Relaxed structures: Hf2ZrTaSe8

Sheets with different numbers of (100) layers were taken from layered Hf2ZrTaSe8, stacked as in the bulk. Indices refer to the conventional cell of the ordered crystal (C2/m). Each sheet stands free in vacuum, and its atoms and in-plane lattice relaxed.

A sheet of Hf2ZrTaSe8 (C2/m), 1 layer, relaxed in PBE+D3(BJ) (GPAW):
12
Lattice="3.6557 0 0 0 12.6839 0 0 0 16.2611" pbc="T T F"
Se 0 1.094 6.502
Se 1.828 4.294 6.52
Se 0 7.329 6.537
Se 1.828 10.53 6.502
Zr 1.828 0 8.131
Hf 0 3.192 8.136
Ta 1.828 6.342 8.131
Hf 0 9.492 8.125
Se 0 5.355 9.724
Se 1.828 8.39 9.741
Se 1.828 2.154 9.76
Se 0 11.59 9.759

A sheet of Hf2ZrTaSe8 (C2/m), 2 layers, relaxed in PBE+D3(BJ) (GPAW):
24
Lattice="3.6467 0 0 0 12.6573 0 0 0 22.34" pbc="T T F"
Se 0 1.099 6.477
Se 1.823 4.298 6.514
Se 0 7.307 6.541
Se 1.823 10.498 6.486
Hf 0 3.189 8.118
Hf 0 9.467 8.117
Zr 1.823 12.655 8.107
Ta 1.823 6.333 8.153
Se 1.823 2.14 9.738
Se 0 5.329 9.735
Se 1.823 8.378 9.743
Se 0 11.571 9.738
Se 0 1.109 12.597
Se 1.823 4.158 12.605
Se 0 7.347 12.602
Se 1.823 10.574 12.602
Hf 1.823 0.02 14.223
Ta 0 3.154 14.187
Hf 1.823 6.298 14.221
Zr 0 9.49 14.233
Se 1.823 2.18 15.799
Se 0 5.189 15.826
Se 1.823 8.388 15.863
Se 0 11.646 15.854
